Crystal record: MnFePtAl (F-43m)

This crystal was modelled from MnFeNiAl (I-4m2; itself made from Ni2MnGa by substitution) by replacing Ni by Pt.

How was it computed?
We optimised the atoms and lattice with plane-wave PBEsol in our DFT code, keeping the symmetry. We then ran the hybrid HSE06 (our DFT code) on the result. For comparison we relaxed it with the machine-learned potential MACE-MPA-0.

Computing times, on virtual CPUs of a shared Intel Xeon (Granite Rapids) server
Method | k-points | One run
PBEsol (our DFT code) | 12×12×12 | 97 s on 1 CPU
SCAN (GPAW) | 12×12×12 | not given
HSE06 (our DFT code) | 7×7×7 | 4.3 min on 4 CPUs
MACE-MPA-0 | n/a | under 1 s on 1 CPU
One run is the wall time to compute the 4-atom cell from scratch, at fixed geometry with those k-points, plus any analysis of its bands, orbitals and charges, which differs between methods.

The density of states is a broadened average over interpolated bands, and can be 20% or more from the value at the Fermi level itself. The formation energy's elemental references include antiferromagnetic fcc Mn. Bulk MnFePtAl was computed with parallel spins. At its relaxed geometry under PBEsol, the lower of two antiparallel starts ends about 65 meV per magnetic atom higher, and no other order was tried.

Where are the atoms?
data_MnFePtAl
_symmetry_space_group_name_H-M 'F-43m'
_symmetry_Int_Tables_number 216
_cell_length_a 5.877
_cell_length_b 5.877
_cell_length_c 5.877
_cell_angle_alpha 90
_cell_angle_beta 90
_cell_angle_gamma 90
loop_
_atom_site_label
_atom_site_fract_x
_atom_site_fract_y
_atom_site_fract_z
Al1 0 0 0
Mn1 0 0 0.5
Fe1 0.25 0.25 0.25
Pt1 0.25 0.25 0.75

What is known of its stability?
At 0 K, PBEsol finds no imaginary vibration at the zone centre.

What does the calculation predict?
Formation energy (eV/atom): PBEsol gives −0.411, MACE-MPA-0 gives −0.463
Spin moment per atom (μB): PBEsol gives 1.01, HSE06 gives 1.60
Volume per atom (Å³): PBEsol gives 12.69, MACE-MPA-0 gives 13.54
Bulk modulus (GPa): PBEsol gives 213, MACE-MPA-0 gives 182
Density of states at E_F (states/eV per atom): PBEsol gives 0.59
Shear modulus (GPa): PBEsol gives 85, MACE-MPA-0 gives 64

It has no band gap in PBEsol, and the states at the Fermi level are mainly Fe d and Mn d.